Relaxed structures: Ga7NP2As4

In Ga7NP2As4, one As atom in 8 (site 4 of 4) was replaced by Si, Se or Sn. All runs used one cell of 28 atoms, in which the atoms and the lattice relaxed.

Ga7NP2As4 (P1), relaxed in r2SCAN:
28
Lattice="6.3707 1.9297 0.0282 0.0001 7.7185 0 -1.1074 3.8592 11.4163" pbc="T T T"
P 4.097 1.931 0.493
P 4.097 5.79 0.493
Ga 3.482 3.86 1.7
Ga 3.482 7.719 1.7
P 1.164 3.859 1.983
P 1.164 7.718 1.983
Ga 0.631 1.929 3.223
Ga 0.631 5.788 3.223
As 4.648 3.859 3.86
As 4.648 7.718 3.86
Ga 4.176 5.788 5.266
Ga 4.176 9.648 5.266
As 1.683 5.789 5.401
As 1.683 9.648 5.401
Ga 0.788 3.859 6.57
Ga 0.789 7.718 6.57
N 5.214 5.789 6.949
N 5.214 9.648 6.949
Ga 4.773 7.718 7.849
Ga 4.773 11.577 7.849
As 2.392 3.86 8.458
As 2.393 7.719 8.458
Ga 1.93 5.789 9.826
Ga 1.93 9.648 9.826
As -0.494 5.789 10.021
As -0.494 9.648 10.021
Ga 5.269 5.789 11.38
Ga 5.269 9.648 11.38

Ga7NP2As4 (P1), relaxed in PBEsol:
28
Lattice="6.3598 1.927 0.0324 0.0003 7.7071 0 -1.0978 3.8536 11.3867" pbc="T T T"
P 4.094 1.928 0.499
P 4.094 5.782 0.499
Ga 3.477 3.854 1.7
Ga 3.478 7.708 1.7
P 1.163 3.853 1.976
P 1.163 7.707 1.976
Ga 0.634 1.926 3.213
Ga 0.634 5.78 3.213
As 4.642 3.854 3.858
As 4.642 7.707 3.858
Ga 4.171 5.78 5.263
Ga 4.171 9.633 5.263
As 1.685 5.78 5.392
As 1.685 9.633 5.392
Ga 0.782 3.853 6.555
Ga 0.782 7.706 6.555
N 5.203 5.781 6.944
N 5.203 9.634 6.944
Ga 4.771 7.707 7.823
Ga 4.771 11.56 7.823
As 2.392 3.855 8.431
As 2.392 7.708 8.431
Ga 1.941 5.781 9.804
Ga 1.941 9.635 9.804
As -0.484 5.781 9.988
As -0.484 9.634 9.988
Ga -1.09 3.854 11.317
Ga -1.09 7.707 11.317

Ga7NP2As4 (P1), relaxed in r2SCAN+D3(BJ):
28
Lattice="6.3422 1.9206 0.0293 0.0001 7.682 0.0001 -1.1002 3.8411 11.3616" pbc="T T T"
P 4.08 1.921 0.494
P 4.08 5.762 0.494
Ga 3.467 3.842 1.695
Ga 3.467 7.683 1.695
P 1.158 3.841 1.972
P 1.158 7.682 1.972
Ga 0.627 1.92 3.206
Ga 0.627 5.761 3.206
As 4.627 3.841 3.844
As 4.627 7.682 3.844
Ga 4.155 5.761 5.244
Ga 4.155 9.602 5.244
As 1.676 5.761 5.375
As 1.676 9.602 5.375
Ga 0.786 3.841 6.542
Ga 0.786 7.682 6.542
N 5.19 5.762 6.921
N 5.19 9.603 6.921
Ga 4.755 7.682 7.809
Ga 4.755 11.523 7.809
As 2.386 3.842 8.417
As 2.386 7.683 8.417
Ga 1.925 5.762 9.78
Ga 1.925 9.603 9.78
As -0.489 5.762 9.969
As -0.489 9.603 9.969
Ga -1.094 3.841 11.294
Ga -1.094 7.682 11.294

Si substituting for As (site 4 of 4) in Ga7NP2As4 (P1), 1 in 8, relaxed in r2SCAN:
28
Lattice="6.3807 1.9152 0.0019 0.0059 7.6409 0.0014 -1.1542 3.8216 11.4955" pbc="T T T"
P 4.099 1.905 0.485
P 4.103 5.744 0.48
Ga 3.484 3.827 1.692
Ga 3.484 7.645 1.72
P 1.164 3.823 1.982
P 1.163 7.638 1.998
Ga 0.622 1.918 3.241
Ga 0.624 5.726 3.252
As 4.648 3.832 3.847
As 4.655 7.644 3.878
Ga 4.165 5.726 5.294
Ga 4.176 9.57 5.28
As 1.671 5.74 5.438
As 1.69 9.538 5.417
Ga 0.769 3.807 6.617
Ga 0.769 7.656 6.687
N 5.214 5.688 6.963
N 5.2 9.599 6.958
Ga 4.684 7.664 7.874
Ga 4.767 11.465 7.857
As 2.37 3.822 8.501
Si 2.361 7.642 8.465
Ga 1.89 5.785 9.893
Ga 1.891 9.507 9.891
As -0.532 5.721 10.07
As -0.531 9.553 10.082
Ga 5.226 5.737 11.441
Ga 5.227 9.548 11.427

Si substituting for As (site 4 of 4) in Ga7NP2As4 (P1), 1 in 8, relaxed in PBEsol:
28
Lattice="6.3713 1.909 0.0044 0.0063 7.6151 0.0006 -1.1474 3.8074 11.476" pbc="T T T"
P 4.098 1.898 0.49
P 4.102 5.726 0.484
Ga 3.48 3.815 1.693
Ga 3.48 7.619 1.722
P 1.163 3.809 1.971
P 1.162 7.613 1.99
Ga 0.625 1.913 3.235
Ga 0.629 5.705 3.245
As 4.642 3.821 3.845
As 4.652 7.618 3.875
Ga 4.158 5.709 5.297
Ga 4.168 9.537 5.281
As 1.673 5.724 5.432
As 1.691 9.501 5.41
Ga 0.763 3.794 6.609
Ga 0.758 7.629 6.683
N 5.204 5.675 6.963
N 5.187 9.563 6.957
Ga 4.681 7.631 7.848
Ga 4.76 11.426 7.842
Si 2.361 7.614 8.442
As 2.366 3.81 8.484
Ga 1.899 5.769 9.882
Ga 1.902 9.47 9.877
As -0.524 5.699 10.039
As -0.52 9.519 10.056
Ga 5.226 5.718 11.42
Ga 5.226 9.514 11.404

Se substituting for As (site 4 of 4) in Ga7NP2As4 (P1), 1 in 8, relaxed in r2SCAN:
28
Lattice="6.3827 1.9467 0.006 0.003 7.7768 -0.005 -1.1457 3.8804 11.4488" pbc="T T T"
P 4.087 1.949 0.479
P 4.097 5.829 0.485
Ga 3.473 3.889 1.685
Ga 3.48 7.778 1.694
P 1.162 3.891 2.015
P 1.16 7.77 2.005
Ga 0.628 1.94 3.237
Ga 0.63 5.834 3.253
As 4.648 3.893 3.824
As 4.653 7.773 3.854
Ga 4.199 9.738 5.235
Ga 4.181 5.818 5.253
As 1.68 5.822 5.449
As 1.72 9.732 5.408
Ga 0.757 7.806 6.506
Ga 0.778 3.858 6.6
N 5.215 5.731 6.931
N 5.229 9.828 6.919
Ga 4.891 7.755 7.714
Ga 4.811 11.665 7.775
As 2.393 3.878 8.468
Se 2.355 7.771 8.521
Ga 1.813 5.751 9.885
Ga 1.831 9.788 9.892
As -0.599 5.827 10.064
As -0.578 9.708 10.058
Ga 5.232 5.822 11.41
Ga 5.24 9.72 11.416

Se substituting for As (site 4 of 4) in Ga7NP2As4 (P1), 1 in 8, relaxed in PBEsol:
28
Lattice="6.3802 1.9432 0.0148 0.0087 7.7444 -0.0139 -1.1222 3.8504 11.4183" pbc="T T T"
P 4.101 1.947 0.486
P 4.104 5.799 0.486
Ga 3.477 3.873 1.701
Ga 3.485 7.748 1.675
P 1.164 3.867 2.006
P 1.171 7.738 1.982
Ga 0.628 1.926 3.232
Ga 0.639 5.811 3.23
As 4.65 3.867 3.849
As 4.656 7.741 3.826
Ga 4.194 5.812 5.243
Ga 4.188 9.673 5.237
As 1.708 5.786 5.416
As 1.705 9.683 5.404
Ga 0.757 7.739 6.484
Ga 0.778 3.862 6.589
N 5.211 5.808 6.936
N 5.223 9.67 6.926
Ga 4.906 7.736 7.731
Ga 4.828 11.623 7.738
As 2.414 3.853 8.437
Se 2.398 7.729 8.474
Ga 1.862 5.726 9.86
Ga 1.868 9.733 9.86
As -0.556 5.795 10.029
As -0.545 9.648 10.004
Ga -1.115 3.843 11.363
Ga -1.114 7.733 11.375

Sn substituting for As (site 4 of 4) in Ga7NP2As4 (P1), 1 in 8, relaxed in r2SCAN (doubtful: the cells may differ in a second way, such as a distortion that only some of them made, so their differences needn't come from the stated change):
28
Lattice="6.417 1.9418 0.0039 -0.0153 7.8186 -0.056 -1.1429 3.8274 11.5369" pbc="T T T"
Ga 6.386 9.704 -0.02
P 4.115 5.908 0.482
P 4.114 1.913 0.569
Ga 3.484 3.937 1.645
Ga 3.499 7.809 1.768
P 1.157 3.908 1.925
P 1.159 7.781 2.012
Ga 0.625 1.978 3.197
Ga 0.623 5.817 3.233
As 4.671 3.931 3.776
As 4.693 7.81 3.92
Ga 4.203 9.844 5.193
Ga 4.195 5.813 5.259
As 1.73 9.768 5.292
As 1.664 5.842 5.441
Ga 0.689 7.889 6.483
Ga 0.848 3.828 6.59
N 5.245 10.085 6.766
N 5.304 5.651 6.945
Ga 4.826 11.65 7.778
Ga 4.76 7.163 8.052
As 2.418 3.85 8.526
Sn 2.32 7.77 8.478
Ga 1.893 5.705 10.039
Ga 1.845 9.835 9.989
As -0.58 9.706 10.079
As -0.525 5.69 10.191
Ga 5.25 9.677 11.411

Sn substituting for As (site 4 of 4) in Ga7NP2As4 (P1), 1 in 8, relaxed in PBEsol:
28
Lattice="6.4221 1.9207 0.0149 0.0035 7.6707 -0.0016 -1.1381 3.8326 11.5391" pbc="T T T"
P 4.147 5.79 0.538
P 4.129 1.89 0.576
Ga 3.491 3.853 1.713
Ga 3.509 7.665 1.81
P 1.164 3.841 1.961
P 1.171 7.66 2.009
Ga 0.616 1.934 3.218
Ga 0.636 5.734 3.254
As 4.677 3.853 3.861
As 4.711 7.67 3.94
Ga 4.22 5.741 5.332
Ga 4.192 9.615 5.29
As 1.701 5.75 5.443
As 1.713 9.589 5.38
Ga 0.808 3.803 6.612
Ga 0.713 7.705 6.55
N 5.299 5.681 6.987
N 5.227 9.672 6.952
Ga 4.854 7.654 7.853
Ga 4.846 11.506 7.878
As 2.419 3.839 8.518
Sn 2.374 7.664 8.501
Ga 1.884 9.686 10.046
As -0.524 5.715 10.118
Ga 1.895 5.662 10.07
As -0.541 9.603 10.122
Ga 5.258 5.746 11.522
Ga 5.286 9.581 11.465

Sn substituting for As (site 4 of 4) in Ga7NP2As4 (P1), 1 in 8, relaxed in r2SCAN+D3(BJ) (doubtful: the cells may differ in a second way, such as a distortion that only some of them made, so their differences needn't come from the stated change):
28
Lattice="6.3904 1.9271 0.0079 -0.017 7.7649 -0.0475 -1.1355 3.8135 11.4832" pbc="T T T"
Ga 6.36 9.646 -0.016
P 4.1 5.867 0.491
P 4.1 1.903 0.571
Ga 3.469 3.908 1.648
Ga 3.484 7.756 1.772
P 1.15 3.882 1.918
P 1.154 7.731 2.003
Ga 0.619 1.964 3.183
Ga 0.62 5.78 3.22
As 4.648 3.897 3.771
As 4.674 7.754 3.91
Ga 4.176 5.772 5.243
Ga 4.177 9.765 5.189
As 1.716 9.696 5.279
As 1.66 5.804 5.417
Ga 0.68 7.825 6.466
Ga 0.845 3.805 6.561
N 5.211 9.984 6.772
N 5.283 5.623 6.918
Ga 4.805 11.575 7.76
Ga 4.756 7.171 7.991
Sn 2.319 7.733 8.441
As 2.412 3.838 8.485
Ga 1.892 5.681 9.998
As -0.575 9.656 10.036
Ga 1.841 9.78 9.954
As -0.518 5.675 10.133
Ga 5.231 9.625 11.364
